Relaxed structures: Rh8Cu

In Rh8Cu, every Rh atom was replaced by Ru, Ir or Pt. Each began in the structure of Rh8Cu, and the atoms and the lattice relaxed within its symmetry.

Rh8Cu (I4/mmm), relaxed in r2SCAN:
{"group": "I4/mmm", "cell": {"a": 8.024, "c": 3.791}, "sites": [["Cu", "2a", 0, 0, 0], ["Rh", "8h", 0.1678, 0.1678, 0.5], ["Rh", "8i", 0, 0.3331, 0]]}

Rh8Cu (I4/mmm), relaxed in r2SCAN+rVV10:
{"group": "I4/mmm", "cell": {"a": 7.997, "c": 3.778}, "sites": [["Cu", "2a", 0, 0, 0], ["Rh", "8h", 0.1677, 0.1677, 0.5], ["Rh", "8i", 0, 0.3331, 0]]}

Rh8Cu (I4/mmm), relaxed in HSE12:
{"group": "I4/mmm", "cell": {"a": 7.993, "c": 3.772}, "sites": [["Cu", "2a", 0, 0, 0], ["Rh", "8h", 0.172, 0.172, 0.5], ["Rh", "8i", 0, 0.3312, 0]]}

Ru8Cu (I4/mmm), relaxed in r2SCAN:
{"group": "I4/mmm", "cell": {"a": 8.013, "c": 3.755}, "sites": [["Cu", "2a", 0, 0, 0], ["Ru", "8h", 0.1695, 0.1695, 0.5], ["Ru", "8i", 0, 0.3371, 0]]}

Ru8Cu (I4/mmm), relaxed in r2SCAN+rVV10:
{"group": "I4/mmm", "cell": {"a": 7.99, "c": 3.744}, "sites": [["Cu", "2a", 0, 0, 0], ["Ru", "8h", 0.1693, 0.1693, 0.5], ["Ru", "8i", 0, 0.3369, 0]]}

Ru8Cu (I4/mmm), relaxed in HSE12:
{"group": "I4/mmm", "cell": {"a": 7.952, "c": 3.728}, "sites": [["Cu", "2a", 0, 0, 0], ["Ru", "8h", 0.1708, 0.1708, 0.5], ["Ru", "8i", 0, 0.3392, 0]]}

Ir8Cu (I4/mmm), relaxed in PBEsol:
{"group": "I4/mmm", "cell": {"a": 8.085, "c": 3.817}, "sites": [["Cu", "2a", 0, 0, 0], ["Ir", "8h", 0.1693, 0.1693, 0.5], ["Ir", "8i", 0, 0.3332, 0]]}

Ir8Cu (I4/mmm), relaxed in r2SCAN+rVV10:
{"group": "I4/mmm", "cell": {"a": 8.092, "c": 3.82}, "sites": [["Cu", "2a", 0, 0, 0], ["Ir", "8h", 0.1693, 0.1693, 0.5], ["Ir", "8i", 0, 0.3331, 0]]}

Ir8Cu (I4/mmm), relaxed in HSE12:
{"group": "I4/mmm", "cell": {"a": 8.075, "c": 3.811}, "sites": [["Cu", "2a", 0, 0, 0], ["Ir", "8h", 0.1718, 0.1718, 0.5], ["Ir", "8i", 0, 0.332, 0]]}

Pt8Cu (I4/mmm), relaxed in r2SCAN+rVV10:
{"group": "I4/mmm", "cell": {"a": 8.256, "c": 3.892}, "sites": [["Cu", "2a", 0, 0, 0], ["Pt", "8h", 0.1628, 0.1628, 0.5], ["Pt", "8i", 0, 0.3289, 0]]}

Pt8Cu (I4/mmm), relaxed in HSE06:
{"group": "I4/mmm", "cell": {"a": 8.271, "c": 3.893}, "sites": [["Cu", "2a", 0, 0, 0], ["Pt", "8h", 0.1625, 0.1625, 0.5], ["Pt", "8i", 0, 0.3289, 0]]}

Pt8Cu (I4/mmm), relaxed in HSE12:
{"group": "I4/mmm", "cell": {"a": 8.266, "c": 3.885}, "sites": [["Cu", "2a", 0, 0, 0], ["Pt", "8h", 0.1623, 0.1623, 0.5], ["Pt", "8i", 0, 0.3288, 0]]}

Pt8Cu (I4/mmm), held on the lattice of Rh8Cu, relaxed in r2SCAN:
{"group": "I4/mmm", "cell": {"a": 8.024, "c": 3.791}, "sites": [["Cu", "2a", 0, 0, 0], ["Pt", "8h", 0.1628, 0.1628, 0.5], ["Pt", "8i", 0, 0.3289, 0]]}

Pt8Cu (I4/mmm), held on the lattice of Rh8Cu, relaxed in PBEsol:
{"group": "I4/mmm", "cell": {"a": 7.983, "c": 3.771}, "sites": [["Cu", "2a", 0, 0, 0], ["Pt", "8h", 0.1631, 0.1631, 0.5], ["Pt", "8i", 0, 0.3291, 0]]}

Pt8Cu (I4/mmm), held on the lattice of Rh8Cu, relaxed in r2SCAN+rVV10:
{"group": "I4/mmm", "cell": {"a": 7.997, "c": 3.778}, "sites": [["Cu", "2a", 0, 0, 0], ["Pt", "8h", 0.1628, 0.1628, 0.5], ["Pt", "8i", 0, 0.3289, 0]]}

Pt8Cu (I4/mmm), held on the lattice of Rh8Cu, relaxed in HSE12:
{"group": "I4/mmm", "cell": {"a": 7.992, "c": 3.772}, "sites": [["Cu", "2a", 0, 0, 0], ["Pt", "8h", 0.1625, 0.1625, 0.5], ["Pt", "8i", 0, 0.3287, 0]]}
